Relaxed structures: Ba2PrSbO6

One point defect at a time was put into Ba2PrSbO6: Sb-on-Pr antisite; Ba-on-Pr antisite. The perfect cell has 40 atoms. Its lattice was held, and the atoms relaxed.

A neutral Ba-on-Pr antisite in Ba2PrSbO6 (R-3), 40-atom cell, spin-polarized, relaxed in PBEsol (our DFT code):
{"group": "R-3", "cell": {"a": 12.109, "c": 14.683}, "sites": [["Ba", "3a", 0, 0, 0], ["Ba", "6c", 0, 0, 0.2465], ["Ba", "18f", 0.0044, 0.5038, 0.2526], ["O", "18f", 0.0011, 0.7764, 0.7624], ["O", "18f", 0.0185, 0.2819, 0.7444], ["O", "18f", 0.0559, 0.1888, 0.9082], ["O", "18f", 0.0651, 0.9087, 0.4212], ["Pr", "9e", 0, 0.5, 0], ["Sb", "3b", 0, 0, 0.5], ["Sb", "9d", 0, 0.5, 0.5]]}

A neutral Ba-on-Pr antisite in Ba2PrSbO6 (R-3), 40-atom cell, spin-polarized, relaxed in r2SCAN (VASP):
{"group": "R-3", "cell": {"a": 12.152, "c": 14.848}, "sites": [["Ba", "3a", 0, 0, 0], ["Ba", "6c", 0, 0, 0.2462], ["Ba", "18f", 0.0036, 0.5029, 0.2519], ["O", "18f", 0.0029, 0.7741, 0.7622], ["O", "18f", 0.0187, 0.2798, 0.7458], ["O", "18f", 0.0593, 0.1884, 0.9067], ["O", "18f", 0.0672, 0.9122, 0.4224], ["Pr", "9e", 0, 0.5, 0], ["Sb", "3b", 0, 0, 0.5], ["Sb", "9d", 0, 0.5, 0.5]]}
